Computed properties of Nb3CN2 (P-6m2)

The starting structure is that of NbN (P-6m2), with 1/3 of the N replaced by C in one ordered arrangement.

We optimised the atoms and lattice with plane-wave PBE in Quantum ESPRESSO, keeping the symmetry. For comparison we relaxed it with the machine-learned potential SevenNet-l3i5.

Computing times, on virtual CPUs of a shared server
Method | k-points | One run
PBE (Quantum ESPRESSO) | 15×15×5 | 82 s on 2 CPUs
SevenNet-l3i5 | n/a | under 1 s on 1 CPU
One run is the wall time to compute the 6-atom cell from scratch, at fixed geometry with those k-points, plus any analysis of its bands, orbitals and charges, which differs between methods.

The density of states is a broadened average over interpolated bands, and can be 20% or more from the value at the Fermi level itself. The formation energy's elemental references include diamond-cubic C.

The crystal is hexagonal (P-6m2). Its primitive cell in extended XYZ format, in Å:
6
Lattice="2.9914 0 0 -1.4957 2.5906 0 0 0 8.6111" pbc="T T T"
C 0 0 4.306
N 0 0 1.405
N 0 0 7.207
Nb 1.496 0.864 2.883
Nb 1.496 0.864 5.728
Nb 1.496 0.864 0

At 0 K, PBE finds no imaginary vibration at the zone centre.

Property | PBE | SevenNet-l3i5
Formation energy (eV/atom) | −0.878 | −0.737
Volume per atom (Å³) | 11.12 | 11.36
Bulk modulus (GPa) | 297 | 309
Density of states at E_F (states/eV per atom) | 0.42 | n/a
Shear modulus (GPa) | 183 | 153
Highest phonon at Γ (cm⁻¹) | 654 | 652

It has no band gap in PBE, and the states at the Fermi level are mainly Nb d.